SrScAg2Ga2 (P-3m1)

SrScAg2Ga2 was built from SrScPt2Ga2 (P-3m1) by replacing Pt by Ag.

Method
The DFT code relaxed the cell in r2SCAN, with the DFT code's soft PAW datasets, plane waves to 500 eV, Gaussian smearing of 0.1 eV. A copy was also relaxed with the hybrid HSE06, PBEsol and the machine-learned potential SevenNet-l3i5.

Computing times, on virtual CPUs of a shared AMD EPYC server
Method | k-points | One run
r2SCAN | 11×11×6 | 66 s on 1 CPU
PBEsol | 11×11×6 | 40 s on 1 CPU
r2SCAN+rVV10 | 11×11×6 | 34 s on 1 CPU
HSE06 | 9×9×5 | 37 s on 8 CPUs
SevenNet-l3i5 | n/a | under 1 s on 1 CPU
One run is the wall time to compute the 6-atom cell from scratch, at fixed geometry with those k-points, plus any analysis of its bands, orbitals and charges, which differs between methods.

HSE06 tends to make a metal's bands too wide and its moments too large, so a GGA is often nearer to measurement. The density of states is a broadened average over interpolated bands, and can be 20% or more from the value at the Fermi level itself.

Structure
data_SrScAg2Ga2
_symmetry_space_group_name_H-M 'P-3m1'
_symmetry_Int_Tables_number 164
_cell_length_a 4.543
_cell_length_b 4.543
_cell_length_c 7.438
_cell_angle_alpha 90
_cell_angle_beta 90
_cell_angle_gamma 120
loop_
_atom_site_label
_atom_site_fract_x
_atom_site_fract_y
_atom_site_fract_z
Sc1 0 0 0.5
Ga1 0.6667 0.3333 0.3088
Sr1 0 0 0
Ag1 0.3333 0.6667 0.3098

Stability
At 0 K, PBEsol finds no imaginary vibration at the zone centre.

Properties
Property | Method and value
Formation energy (eV/atom) | r2SCAN gives −0.470, HSE06 gives −0.446, PBEsol gives −0.463, SevenNet-l3i5 gives −0.417
Volume per atom (Å³) | r2SCAN gives 22.15, HSE06 gives 22.49, PBEsol gives 21.49, SevenNet-l3i5 gives 22.75
Bulk modulus (GPa) | r2SCAN gives 62, HSE06 gives 59, PBEsol gives 63, SevenNet-l3i5 gives 53
Density of states at E_F (states/eV per atom) | r2SCAN gives 0.47, HSE06 gives 0.37, PBEsol gives 0.50
Shear modulus (GPa) | r2SCAN gives 35, HSE06 gives 36, PBEsol gives 36, SevenNet-l3i5 gives 21
Debye temperature from elasticity (K) | r2SCAN gives 284, HSE06 gives 288, PBEsol gives 284, SevenNet-l3i5 gives 223

It has no band gap in r2SCAN, and the states at the Fermi level are mainly Ga p and Sc d. It has none in HSE06 either.